Relaxed structures: InAlN2

In InAlN2, one In atom in 9 was replaced by Si, Sc or Er. All runs used one cell of 36 atoms, in which the atoms and the lattice relaxed.

Si substituting for In in InAlN2 (P3m1), 1 in 9, relaxed in PBE (VASP):
{"group": "R3m", "cell": {"a": 9.928, "c": 16.344}, "sites": [["Al", "9b", 0.2172, 0.1086, 0.9487], ["Al", "9b", 0.2212, 0.1106, 0.6132], ["Al", "9b", 0.2213, 0.4426, 0.9414], ["In", "3a", 0, 0, 0.4465], ["In", "3a", 0, 0, 0.7811], ["In", "18c", 0.0009, 0.3364, 0.7794], ["N", "3a", 0, 0, 0.223], ["N", "3a", 0, 0, 0.5802], ["N", "3a", 0, 0, 0.914], ["N", "9b", 0.1904, 0.0952, 0.0677], ["N", "9b", 0.2198, 0.1099, 0.389], ["N", "9b", 0.2221, 0.4441, 0.3939], ["N", "18c", 0.0028, 0.3339, 0.5813], ["Si", "3a", 0, 0, 0.1089]]}

Sc substituting for In in InAlN2 (P3m1), 1 in 9, relaxed in PBE (VASP):
{"group": "R3m", "cell": {"a": 9.982, "c": 16.487}, "sites": [["Al", "9b", 0.2202, 0.1101, 0.6123], ["Al", "9b", 0.2221, 0.4443, 0.9463], ["Al", "9b", 0.2222, 0.4444, 0.6129], ["In", "3a", 0, 0, 0.1131], ["In", "3a", 0, 0, 0.7796], ["In", "18c", 0.0001, 0.3321, 0.446], ["N", "3a", 0, 0, 0.2462], ["N", "3a", 0, 0, 0.5764], ["N", "3a", 0, 0, 0.9132], ["N", "9b", 0.2157, 0.1078, 0.3935], ["N", "9b", 0.222, 0.4439, 0.7267], ["N", "9b", 0.222, 0.111, 0.7261], ["N", "18c", 0.0001, 0.3334, 0.5797], ["Sc", "3a", 0, 0, 0.4438]]}
